Relaxed structures: SnPtS4

In SnPtS4, every S atom was replaced by Se or Te. Each began in the structure of SnPtS4, and the atoms and the lattice relaxed within its symmetry.

SnPtS4 (P3m1), relaxed in r2SCAN+D3(BJ) (our DFT code):
{"group": "P3m1", "cell": {"a": 3.594, "c": 11.298}, "sites": [["Pt", "1c", "2/3", "1/3", 0.1265], ["S", "1a", 0, 0, 0.0198], ["S", "1a", 0, 0, 0.4924], ["S", "1b", "1/3", "2/3", 0.2327], ["S", "1c", "2/3", "1/3", 0.7549], ["Sn", "1b", "1/3", "2/3", 0.6238]]}

SnPtS4 (P3m1), relaxed in PBE+rVV10L (VASP):
{"group": "P3m1", "cell": {"a": 3.62, "c": 11.451}, "sites": [["Pt", "1c", "2/3", "1/3", 0.1265], ["S", "1a", 0, 0, 0.0216], ["S", "1a", 0, 0, 0.4923], ["S", "1b", "1/3", "2/3", 0.2309], ["S", "1c", "2/3", "1/3", 0.755], ["Sn", "1b", "1/3", "2/3", 0.6237]]}

SnPtSe4 (P3m1), relaxed in r2SCAN+D3(BJ) (our DFT code):
{"group": "P3m1", "cell": {"a": 3.761, "c": 11.799}, "sites": [["Pt", "1c", "2/3", "1/3", 0.1262], ["Se", "1a", 0, 0, 0.0173], ["Se", "1a", 0, 0, 0.4889], ["Se", "1b", "1/3", "2/3", 0.2345], ["Se", "1c", "2/3", "1/3", 0.7589], ["Sn", "1b", "1/3", "2/3", 0.6241]]}

SnPtSe4 (P3m1), relaxed in PBE+D3(BJ) (our DFT code):
{"group": "P3m1", "cell": {"a": 3.792, "c": 11.122}, "sites": [["Pt", "1c", "2/3", "1/3", 0.1295], ["Se", "1a", 0, 0, 0.0145], ["Se", "1a", 0, 0, 0.4758], ["Se", "1b", "1/3", "2/3", 0.243], ["Se", "1c", "2/3", "1/3", 0.7656], ["Sn", "1b", "1/3", "2/3", 0.6216]]}

SnPtSe4 (P3m1), relaxed in PBE+rVV10L (VASP):
{"group": "P3m1", "cell": {"a": 3.804, "c": 11.68}, "sites": [["Pt", "1c", "2/3", "1/3", 0.1277], ["Se", "1a", 0, 0, 0.018], ["Se", "1a", 0, 0, 0.484], ["Se", "1b", "1/3", "2/3", 0.2366], ["Se", "1c", "2/3", "1/3", 0.7609], ["Sn", "1b", "1/3", "2/3", 0.6228]]}

SnPtTe4 (P3m1), relaxed in PBE+D3(BJ) (our DFT code):
{"group": "P3m1", "cell": {"a": 4.087, "c": 11.469}, "sites": [["Pt", "1c", "2/3", "1/3", 0.1325], ["Sn", "1b", "1/3", "2/3", 0.6218], ["Te", "1a", 0, 0, 0.0143], ["Te", "1a", 0, 0, 0.4586], ["Te", "1b", "1/3", "2/3", 0.2481], ["Te", "1c", "2/3", "1/3", 0.7747]]}

SnPtTe4 (P3m1), relaxed in PBE+rVV10L (VASP):
{"group": "P3m1", "cell": {"a": 4.117, "c": 11.683}, "sites": [["Pt", "1c", "2/3", "1/3", 0.1337], ["Sn", "1b", "1/3", "2/3", 0.6202], ["Te", "1a", 0, 0, 0.0184], ["Te", "1a", 0, 0, 0.4596], ["Te", "1b", "1/3", "2/3", 0.2472], ["Te", "1c", "2/3", "1/3", 0.7708]]}

SnPtSe4 (P3m1), held on the lattice of SnPtS4, relaxed in r2SCAN+D3(BJ) (our DFT code):
{"group": "P3m1", "cell": {"a": 3.594, "c": 11.299}, "sites": [["Pt", "1c", "2/3", "1/3", 0.1269], ["Se", "1a", 0, 0, 0.0065], ["Se", "1a", 0, 0, 0.4794], ["Se", "1b", "1/3", "2/3", 0.2457], ["Se", "1c", "2/3", "1/3", 0.7675], ["Sn", "1b", "1/3", "2/3", 0.6239]]}

SnPtSe4 (P3m1), held on the lattice of SnPtS4, relaxed in PBE+D3(BJ) (our DFT code):
{"group": "P3m1", "cell": {"a": 3.61, "c": 10.928}, "sites": [["Pt", "1c", "2/3", "1/3", 0.129], ["Se", "1a", 0, 0, 0.0033], ["Se", "1a", 0, 0, 0.4699], ["Se", "1b", "1/3", "2/3", 0.2515], ["Se", "1c", "2/3", "1/3", 0.7733], ["Sn", "1b", "1/3", "2/3", 0.6229]]}

SnPtSe4 (P3m1), held on the lattice of SnPtS4, relaxed in PBE+rVV10L (VASP):
{"group": "P3m1", "cell": {"a": 3.62, "c": 11.458}, "sites": [["Pt", "1c", "2/3", "1/3", 0.1271], ["Se", "1a", 0, 0, 0.007], ["Se", "1a", 0, 0, 0.4777], ["Se", "1b", "1/3", "2/3", 0.2457], ["Se", "1c", "2/3", "1/3", 0.7686], ["Sn", "1b", "1/3", "2/3", 0.6238]]}
